Computed properties of La2BiF2Cl (P4mm)

La2BiF2Cl was modelled from La2AsF2Cl (P4mm; itself made from LaSF by substitution) by replacing As by Bi.

We optimised the atoms and lattice with plane-wave PBE in our DFT code, keeping the symmetry. We then ran G0W0@PBE (ABINIT) on the result. For comparison we relaxed it with the machine-learned potential PET-MAD-S 1.6 and r2SCAN (our DFT code).

Computing times, on virtual CPUs of a shared Intel Xeon (Granite Rapids) server
Method | k-points | One run
PBE (our DFT code) | 6×6×4 | 42 s on 1 CPU
r2SCAN (our DFT code) | 6×6×4 | 34 s on 1 CPU
HSE06 (VASP) | 3×3×2 | not given
G0W0@PBE (ABINIT) | 3×3×2 | not given
PET-MAD-S 1.6 | n/a | 1.1 s on 1 CPU
One run is the wall time to compute the 6-atom cell from scratch, at fixed geometry with those k-points, plus any analysis of its bands, orbitals and charges, which differs between methods.

A machine-learned potential finds that this structure, once disturbed, distorts and gains at least 19 meV per atom. The G0W0@PBE gap is rough, as its k-mesh is coarse. Spin-orbit coupling is left out of the properties listed below, though the crystal holds Bi.

Tetragonal, P4mm (No. 99), with a = 4.415 Å, c = 7.152 Å
F 2c (0, 1/2, 0.966)
Cl 1b (1/2, 1/2, 0.668)
Bi 1a (0, 0, 0.357)
La 1a (0, 0, 0.814), 1b (1/2, 1/2, 0.229)

Property | Method and value
Band gap (eV) | PBE gives 0.23, G0W0@PBE gives 0.44, r2SCAN gives 0.47
Formation energy (eV/atom) | PBE gives −2.594, PET-MAD-S 1.6 gives −2.960, r2SCAN gives −2.917
Volume per atom (Å³) | PBE gives 23.23, PET-MAD-S 1.6 gives 22.73, r2SCAN gives 22.76
Harmonic-mean electron mass (m_e) | r2SCAN gives 0.272
Highest TO phonon at Γ (cm⁻¹) | PBE gives 258, PET-MAD-S 1.6 gives 282, r2SCAN gives 277

The PBE gap is so narrow that the bands may be crossed or inverted.

At 0 K, PBE finds it unstable against strain.